Triclinic Pt2S3Te from first principles

This crystal was derived from Pt2S3Se (Pm; itself made from PtS2 by substitution) by replacing Se by Te, then rearranging the S and Te atoms into a pattern of space group P1.

VASP relaxed the cell in r2SCAN+D3(BJ), with PBE PAW potentials (S, Te, Pt), a 450 eV cutoff, Gaussian smearing of 0.1 eV. That geometry also served for the hybrid HSE06+D3(BJ) (VASP). A copy was also relaxed with rev-vdW-DF2 (VASP).

Computing times, on virtual CPUs of a shared AMD EPYC server
Method | k-points | One run
r2SCAN+D3(BJ) (VASP) | 6×6×6 | not given
r2SCAN+D3(BJ) (GPAW) | 6×6×6 | 19 min on 8 CPUs
rev-vdW-DF2 (VASP) | 6×6×6 | not given
rMS-RPBEl (VASP) | 6×6×6 | not given
HSE06+D3(BJ) (VASP) | 6×6×6 | not given
One run is the wall time to compute the 12-atom cell from scratch, at fixed geometry with those k-points, plus any analysis of its bands, orbitals and charges, which differs between methods. HSE06+D3(BJ) (VASP) takes its exact exchange from every second k-point along each axis.

Spin-orbit coupling is left out of the properties listed below, though the crystal holds Pt and Te. The formation energy's elemental references include the S8 molecule. The density of states is a broadened average over interpolated bands, and can be 20% or more from the value at the Fermi level itself.

{"space_group": "P-1 (No. 2)", "abc_angstrom": [6.426, 6.592, 7.308], "angles": [107.1, 105.45, 111.74], "sites": [["S", "2i", 0.0384, 0.2836, 0.0811], ["S", "2i", 0.5573, 0.7719, 0.0841], ["S", "2i", 0.4377, 0.2276, 0.4119], ["Te", "2i", 0.0215, 0.296, 0.5869], ["Pt", "2i", 0.9979, 0.0024, 0.2391], ["Pt", "2i", 0.493, 0.4956, 0.2466]]}

Method | Band gap (eV) | Formation energy (eV/atom) | Volume per atom (Å³) | Density of states within 0.4 eV of E_F (states/eV per atom)
r2SCAN+D3(BJ) | 0.19 | −0.451 | 20.76 | n/a
HSE06+D3(BJ) | 0.47 | n/a | n/a | n/a
rev-vdW-DF2 | 0.00 | −0.414 | 20.38 | 0.24